Relaxed structures: TaWS2Se2

In TaWS2Se2, one Se atom in 8 (next to 3 W) was replaced by Br or I. All runs used one cell of 24 atoms, in which the atoms and the lattice relaxed.

Br substituting for Se (next to 3 W) in TaWS2Se2 (P3m1), 1 in 8, relaxed in PBE+D3(BJ) (VASP):
{"group": "P3m1", "cell": {"a": 6.57, "c": 12.234}, "sites": [["Br", "1a", 0, 0, 0.6087], ["S", "1a", 0, 0, 0.8749], ["S", "1c", "2/3", "1/3", 0.3856], ["S", "3d", 0.0034, 0.5017, 0.8778], ["S", "3d", 0.1672, 0.3344, 0.3844], ["Se", "1c", "2/3", "1/3", 0.1143], ["Se", "3d", 0.1667, 0.3334, 0.1158], ["Se", "3d", 0.5006, 0.0011, 0.6133], ["Ta", "1a", 0, 0, 0.2579], ["Ta", "3d", 0.5012, 0.0024, 0.2575], ["W", "1c", "2/3", "1/3", 0.7538], ["W", "3d", 0.1681, 0.3361, 0.7528]]}

I substituting for Se (next to 3 W) in TaWS2Se2 (P3m1), 1 in 8, relaxed in PBE+D3(BJ) (VASP):
{"group": "P3m1", "cell": {"a": 6.594, "c": 12.323}, "sites": [["I", "1a", 0, 0, 0.5966], ["S", "1a", 0, 0, 0.8751], ["S", "1c", "2/3", "1/3", 0.3847], ["S", "3d", 0.0014, 0.5007, 0.879], ["S", "3d", 0.1677, 0.3355, 0.3816], ["Se", "1c", "2/3", "1/3", 0.1137], ["Se", "3d", 0.1669, 0.3337, 0.1165], ["Se", "3d", 0.5004, 0.0008, 0.617], ["Ta", "1a", 0, 0, 0.2566], ["Ta", "3d", 0.5027, 0.0055, 0.2566], ["W", "1c", "2/3", "1/3", 0.7557], ["W", "3d", 0.1689, 0.3379, 0.7552]]}
